Relaxed structures: Mn3Ge

One point defect at a time was put into Mn3Ge: Mn vacancy; Ge vacancy. The perfect cell has 32 atoms. Its lattice was held, and the atoms relaxed.

A neutral Mn vacancy in Mn3Ge (Pm-3m), 32-atom cell, spin-polarized, relaxed in PBEsol (VASP):
{"group": "P4/mmm", "cell": {"a": 7.186, "c": 7.186}, "sites": [["Ge", "4j", 0.2511, 0.2511, 0], ["Ge", "4k", 0.2481, 0.2481, 0.5], ["Mn", "1b", 0, 0, 0.5], ["Mn", "1c", 0.5, 0.5, 0], ["Mn", "1d", 0.5, 0.5, 0.5], ["Mn", "2e", 0, 0.5, 0.5], ["Mn", "2f", 0, 0.5, 0], ["Mn", "8s", 0, 0.2486, 0.2456], ["Mn", "8t", 0.2503, 0.5, 0.251]]}

A neutral Ge vacancy in Mn3Ge (Pm-3m), 32-atom cell, spin-polarized, relaxed in PBEsol (VASP):
{"group": "Pm-3m", "cell": {"a": 7.186}, "sites": [["Ge", "1b", 0.5, 0.5, 0.5], ["Ge", "3c", 0, 0.5, 0.5], ["Ge", "3d", 0, 0, 0.5], ["Mn", "12i", 0, 0.2427, 0.2427], ["Mn", "12j", 0.2475, 0.2475, 0.5]]}
